Relaxed structures: Zr2Co3Si4

In Zr2Co3Si4, one Zr atom in 8 was replaced by Nb or Ta. All runs used one cell of 36 atoms, in which the atoms and the lattice relaxed.

Zr2Co3Si4 (P21/c), relaxed in PBEsol:
{"group": "P2_1/c", "cell": {"a": 7.27, "b": 6.75, "c": 5.157, "beta": 110.76}, "sites": [["Co", "2a", 0, 0, 0], ["Co", "4e", 0.4604, 0.7496, 0.9803], ["Si", "4e", 0.1239, 0.75, 0.8119], ["Si", "4e", 0.3621, 0.02, 0.1806], ["Zr", "4e", 0.2116, 0.0988, 0.6057]]}

Zr2Co3Si4 (P21/c), relaxed in HSE06:
{"group": "P2_1/c", "cell": {"a": 7.275, "b": 6.727, "c": 5.176, "beta": 110.78}, "sites": [["Co", "2a", 0, 0, 0], ["Co", "4e", 0.4603, 0.749, 0.9803], ["Si", "4e", 0.1239, 0.7499, 0.8119], ["Si", "4e", 0.3628, 0.0195, 0.18], ["Zr", "4e", 0.2133, 0.0989, 0.6063]]}

Nb substituting for Zr in Zr2Co3Si4 (P21/c), 1 in 8, relaxed in PBEsol:
36
Lattice="2.5751 -6.7832 -0.0063 5.1452 0.0044 6.7284 -5.1452 0.0082 6.7284" pbc="T T T"
Si 1.274 -5.931 1.642
Co 1.281 -3.657 1.672
Zr -0.002 -1.424 2.697
Si 2.57 -2.463 3.233
Co 5.148 -6.778 3.362
Si 0.007 -4.31 3.505
Zr 2.579 -5.347 4.027
Si -1.288 -0.833 5.04
Si 3.861 -0.824 5.049
Co -1.29 -3.117 5.057
Co 1.298 -3.107 5.07
Co 3.871 -3.116 5.05
Si 1.285 -0.816 5.054
Nb 5.149 -5.402 6.038
Zr 0.002 -5.337 6.057
Si -2.603 -4.333 6.587
Si 2.611 -4.333 6.589
Co -2.566 -6.769 6.719
Co 2.571 -6.769 6.722
Si 5.143 -2.466 6.863
Si -0.001 -2.443 6.868
Zr -2.575 -1.429 7.394
Zr 2.574 -1.42 7.395
Si -1.284 -5.931 8.405
Si 1.287 -5.931 8.404
Si 3.878 -5.925 8.371
Co -1.288 -3.653 8.41
Co 1.289 -3.656 8.405
Co 3.865 -3.653 8.409
Zr 0.001 -1.421 9.424
Si 2.571 -2.457 9.96
Co 5.147 -6.762 10.071
Si 0.002 -4.326 10.245
Zr 2.572 -5.345 10.756
Co 1.275 -3.12 11.779
Si 1.287 -0.834 11.766

Nb substituting for Zr in Zr2Co3Si4 (P21/c), 1 in 8, relaxed in HSE06:
36
Lattice="2.5892 -6.7873 -0.0001 5.164 -0.0054 6.6998 -5.1639 0.0056 6.6997" pbc="T T T"
Si 1.285 -5.936 1.639
Co 1.285 -3.661 1.658
Zr -0.003 -1.436 2.681
Si 2.571 -2.467 3.228
Co 5.171 -6.788 3.352
Si 0.018 -4.317 3.488
Zr 2.591 -5.349 4.022
Co -1.291 -3.124 5.03
Co 3.889 -3.119 5.016
Si -1.291 -0.839 5.014
Si 1.289 -0.819 5.035
Si 3.879 -0.826 5.029
Co 1.306 -3.114 5.057
Nb 5.172 -5.421 6.017
Zr 0.008 -5.333 6.036
Si -2.604 -4.333 6.566
Si 2.635 -4.334 6.57
Co -2.562 -6.77 6.699
Co 2.578 -6.779 6.703
Si -0.003 -2.458 6.839
Si 5.151 -2.493 6.828
Zr -2.587 -1.446 7.362
Zr 2.584 -1.431 7.364
Si 3.896 -5.938 8.34
Si -1.284 -5.934 8.381
Si 1.296 -5.938 8.377
Co -1.291 -3.656 8.393
Co 1.294 -3.664 8.371
Co 3.88 -3.666 8.386
Zr 0.001 -1.438 9.382
Si 2.577 -2.472 9.923
Co 5.172 -6.779 10.031
Si 0.012 -4.337 10.208
Zr 2.59 -5.352 10.72
Co 1.282 -3.129 11.734
Si 1.29 -0.845 11.713

Ta substituting for Zr in Zr2Co3Si4 (P21/c), 1 in 8, relaxed in PBEsol:
36
Lattice="2.5739 -6.7802 -0.0093 5.1435 0.0076 6.7275 -5.1435 0.0108 6.7275" pbc="T T T"
Si 1.27 -5.928 1.64
Co 1.28 -3.656 1.667
Zr -0.002 -1.421 2.697
Si 2.57 -2.462 3.232
Co 5.146 -6.768 3.364
Si 0.006 -4.305 3.502
Zr 2.578 -5.343 4.024
Si -1.287 -0.83 5.04
Si 3.859 -0.824 5.048
Co -1.291 -3.113 5.056
Co 1.298 -3.104 5.067
Co 3.872 -3.121 5.055
Si 1.285 -0.814 5.052
Ta 5.147 -5.39 6.031
Zr 0.002 -5.334 6.053
Si -2.599 -4.329 6.584
Si 2.606 -4.329 6.586
Co 2.575 -6.758 6.714
Si 5.141 -2.453 6.863
Si 0 -2.438 6.867
Zr -2.573 -1.425 7.393
Zr 2.573 -1.413 7.392
Si -1.284 -5.927 8.399
Si 1.288 -5.927 8.399
Si 3.879 -5.919 8.368
Co 1.289 -3.651 8.403
Co -1.288 -3.649 8.407
Co 3.864 -3.648 8.402
Zr 0.002 -1.416 9.422
Si 2.57 -2.454 9.958
Co 5.145 -6.756 10.068
Si 0.002 -4.319 10.24
Zr 2.57 -5.34 10.753
Co 1.272 -3.121 11.784
Si 1.287 -0.831 11.766
Co 2.572 -6.749 13.438

Ta substituting for Zr in Zr2Co3Si4 (P21/c), 1 in 8, relaxed in HSE06:
36
Lattice="2.5853 -6.7826 -0.0029 5.1627 0 6.6996 -5.1626 0.0059 6.6995" pbc="T T T"
Si 1.278 -5.933 1.638
Co 1.283 -3.659 1.657
Zr -0.002 -1.433 2.682
Si 2.575 -2.464 3.226
Co 5.167 -6.774 3.355
Si 0.01 -4.313 3.486
Zr 2.587 -5.344 4.018
Co -1.293 -3.121 5.034
Co 1.304 -3.11 5.049
Co 3.888 -3.122 5.027
Si -1.292 -0.836 5.015
Si 1.289 -0.817 5.033
Si 3.877 -0.825 5.029
Ta 5.167 -5.403 6.011
Zr 0.004 -5.33 6.033
Si -2.606 -4.33 6.564
Si 2.622 -4.328 6.567
Co -2.571 -6.758 6.691
Co 2.579 -6.766 6.695
Si 0.001 -2.452 6.838
Si 5.154 -2.476 6.829
Zr -2.584 -1.443 7.362
Zr 2.584 -1.424 7.363
Si 3.895 -5.932 8.338
Si -1.288 -5.931 8.376
Si 1.294 -5.933 8.373
Co -1.292 -3.653 8.386
Co 1.293 -3.659 8.375
Co 3.88 -3.661 8.373
Zr 0.002 -1.434 9.382
Si 2.58 -2.467 9.922
Co 5.166 -6.77 10.03
Si 0.006 -4.329 10.203
Zr 2.585 -5.346 10.717
Co 1.277 -3.13 11.736
Si 1.291 -0.841 11.714
